Relaxed structures: Y2RuNi3Si4

In Y2RuNi3Si4, one Ni atom in 12 (4-fold site) was replaced by Mn or Ag. All runs used one cell of 40 atoms, in which the atoms and the lattice relaxed.

Y2RuNi3Si4 (P-4m2), relaxed in r2SCAN:
{"group": "P-4m2", "cell": {"a": 3.95, "c": 9.632}, "sites": [["Ni", "1a", 0, 0, 0], ["Ni", "2g", 0, 0.5, 0.6241], ["Ru", "1b", 0.5, 0.5, 0], ["Si", "1c", 0.5, 0.5, 0.5], ["Si", "1d", 0, 0, 0.5], ["Si", "2g", 0, 0.5, 0.866], ["Y", "2g", 0, 0.5, 0.2585]]}

Y2RuNi3Si4 (P-4m2), relaxed in PBEsol:
{"group": "P-4m2", "cell": {"a": 3.93, "c": 9.574}, "sites": [["Ni", "1a", 0, 0, 0], ["Ni", "2g", 0, 0.5, 0.6244], ["Ru", "1b", 0.5, 0.5, 0], ["Si", "1c", 0.5, 0.5, 0.5], ["Si", "1d", 0, 0, 0.5], ["Si", "2g", 0, 0.5, 0.865], ["Y", "2g", 0, 0.5, 0.258]]}

Y2RuNi3Si4 (P-4m2), relaxed in r2SCAN+rVV10:
{"group": "P-4m2", "cell": {"a": 3.94, "c": 9.607}, "sites": [["Ni", "1a", 0, 0, 0], ["Ni", "2g", 0, 0.5, 0.6242], ["Ru", "1b", 0.5, 0.5, 0], ["Si", "1c", 0.5, 0.5, 0.5], ["Si", "1d", 0, 0, 0.5], ["Si", "2g", 0, 0.5, 0.8657], ["Y", "2g", 0, 0.5, 0.2583]]}

Y2RuNi3Si4 (P-4m2), relaxed in HSE06:
{"group": "P-4m2", "cell": {"a": 3.945, "c": 9.593}, "sites": [["Ni", "1a", 0, 0, 0], ["Ni", "2g", 0, 0.5, 0.6232], ["Ru", "1b", 0.5, 0.5, 0], ["Si", "1c", 0.5, 0.5, 0.5], ["Si", "1d", 0, 0, 0.5], ["Si", "2g", 0, 0.5, 0.8672], ["Y", "2g", 0, 0.5, 0.2581]]}

Mn substituting for Ni (4-fold site) in Y2RuNi3Si4 (P-4m2), 1 in 12, spin-polarized, relaxed in r2SCAN:
{"group": "I-4m2", "cell": {"a": 7.909, "c": 19.346}, "sites": [["Mn", "2a", 0, 0, 0], ["Ni", "2b", 0, 0, 0.5], ["Ni", "4f", 0, 0.5, 0.5005], ["Ni", "8i", 0, 0.2506, 0.8106], ["Ni", "8i", 0, 0.2506, 0.3124], ["Ru", "8g", 0.2486, 0.2486, 0], ["Si", "2c", 0, 0.5, 0.25], ["Si", "2d", 0, 0.5, 0.75], ["Si", "4e", 0, 0, 0.2506], ["Si", "8h", 0.249, 0.251, 0.25], ["Si", "8i", 0, 0.2499, 0.4337], ["Si", "8i", 0, 0.2561, 0.9305], ["Y", "8i", 0, 0.2488, 0.6296], ["Y", "8i", 0, 0.2491, 0.1299]]}

Mn substituting for Ni (4-fold site) in Y2RuNi3Si4 (P-4m2), 1 in 12, spin-polarized, relaxed in PBEsol:
{"group": "I-4m2", "cell": {"a": 7.868, "c": 19.196}, "sites": [["Mn", "2a", 0, 0, 0], ["Ni", "2b", 0, 0, 0.5], ["Ni", "4f", 0, 0.5, 0.5005], ["Ni", "8i", 0, 0.2503, 0.8109], ["Ni", "8i", 0, 0.2504, 0.3126], ["Ru", "8g", 0.2488, 0.2488, 0], ["Si", "2c", 0, 0.5, 0.25], ["Si", "2d", 0, 0.5, 0.75], ["Si", "4e", 0, 0, 0.2507], ["Si", "8h", 0.2491, 0.2509, 0.25], ["Si", "8i", 0, 0.2499, 0.4331], ["Si", "8i", 0, 0.2523, 0.9308], ["Y", "8i", 0, 0.2489, 0.1295], ["Y", "8i", 0, 0.2499, 0.6289]]}

Mn substituting for Ni (4-fold site) in Y2RuNi3Si4 (P-4m2), 1 in 12, spin-polarized, relaxed in r2SCAN+rVV10:
{"group": "I-4m2", "cell": {"a": 7.89, "c": 19.297}, "sites": [["Mn", "2a", 0, 0, 0], ["Ni", "2b", 0, 0, 0.5], ["Ni", "4f", 0, 0.5, 0.5004], ["Ni", "8i", 0, 0.2506, 0.8106], ["Ni", "8i", 0, 0.2506, 0.3125], ["Ru", "8g", 0.2485, 0.2485, 0], ["Si", "2c", 0, 0.5, 0.25], ["Si", "2d", 0, 0.5, 0.75], ["Si", "4e", 0, 0, 0.2506], ["Si", "8h", 0.249, 0.251, 0.25], ["Si", "8i", 0, 0.2499, 0.4335], ["Si", "8i", 0, 0.2561, 0.9304], ["Y", "8i", 0, 0.2488, 0.6294], ["Y", "8i", 0, 0.2492, 0.1298]]}

Ag substituting for Ni (4-fold site) in Y2RuNi3Si4 (P-4m2), 1 in 12, relaxed in r2SCAN:
{"group": "I-4m2", "cell": {"a": 7.93, "c": 19.332}, "sites": [["Ag", "2a", 0, 0, 0], ["Ni", "2b", 0, 0, 0.5], ["Ni", "4f", 0, 0.5, 0.0009], ["Ni", "8i", 0, 0.2501, 0.3114], ["Ni", "8i", 0, 0.2506, 0.8111], ["Ru", "8g", 0.2492, 0.2492, 0.5], ["Si", "2c", 0, 0.5, 0.25], ["Si", "2d", 0, 0.5, 0.75], ["Si", "4e", 0, 0, 0.2495], ["Si", "8h", 0.2498, 0.2502, 0.25], ["Si", "8i", 0, 0.2502, 0.4326], ["Si", "8i", 0, 0.2666, 0.9298], ["Y", "8i", 0, 0.2464, 0.6304], ["Y", "8i", 0, 0.2527, 0.1304]]}

Ag substituting for Ni (4-fold site) in Y2RuNi3Si4 (P-4m2), 1 in 12, relaxed in PBEsol:
{"group": "I-4m2", "cell": {"a": 7.889, "c": 19.217}, "sites": [["Ag", "2a", 0, 0, 0], ["Ni", "2b", 0, 0, 0.5], ["Ni", "4f", 0, 0.5, 0.0011], ["Ni", "8i", 0, 0.2501, 0.3116], ["Ni", "8i", 0, 0.2505, 0.8111], ["Ru", "8g", 0.2493, 0.2493, 0.5], ["Si", "2c", 0, 0.5, 0.25], ["Si", "2d", 0, 0.5, 0.75], ["Si", "4e", 0, 0, 0.2496], ["Si", "8h", 0.2497, 0.2503, 0.25], ["Si", "8i", 0, 0.2501, 0.4321], ["Si", "8i", 0, 0.2666, 0.9295], ["Y", "8i", 0, 0.2464, 0.6301], ["Y", "8i", 0, 0.2524, 0.1301]]}

Ag substituting for Ni (4-fold site) in Y2RuNi3Si4 (P-4m2), 1 in 12, relaxed in r2SCAN+rVV10:
{"group": "I-4m2", "cell": {"a": 7.911, "c": 19.284}, "sites": [["Ag", "2a", 0, 0, 0], ["Ni", "2b", 0, 0, 0.5], ["Ni", "4f", 0, 0.5, 0.0009], ["Ni", "8i", 0, 0.2501, 0.3115], ["Ni", "8i", 0, 0.2506, 0.8111], ["Ru", "8g", 0.2493, 0.2493, 0.5], ["Si", "2c", 0, 0.5, 0.25], ["Si", "2d", 0, 0.5, 0.75], ["Si", "4e", 0, 0, 0.2495], ["Si", "8h", 0.2498, 0.2502, 0.25], ["Si", "8i", 0, 0.2503, 0.4325], ["Si", "8i", 0, 0.2666, 0.9297], ["Y", "8i", 0, 0.2463, 0.6303], ["Y", "8i", 0, 0.2525, 0.1303]]}

Ag substituting for Ni (4-fold site) in Y2RuNi3Si4 (P-4m2), 1 in 12, relaxed in HSE06:
{"group": "I-4m2", "cell": {"a": 7.916, "c": 19.271}, "sites": [["Ag", "2a", 0, 0, 0], ["Ni", "2b", 0, 0, 0.5], ["Ni", "4f", 0, 0.5, 0.0011], ["Ni", "8i", 0, 0.2501, 0.3108], ["Ni", "8i", 0, 0.2507, 0.8105], ["Ru", "8g", 0.2492, 0.2492, 0.5], ["Si", "2c", 0, 0.5, 0.25], ["Si", "2d", 0, 0.5, 0.75], ["Si", "4e", 0, 0, 0.2495], ["Si", "8h", 0.2497, 0.2503, 0.25], ["Si", "8i", 0, 0.2505, 0.4331], ["Si", "8i", 0, 0.2671, 0.9301], ["Y", "8i", 0, 0.2465, 0.6301], ["Y", "8i", 0, 0.2529, 0.1302]]}
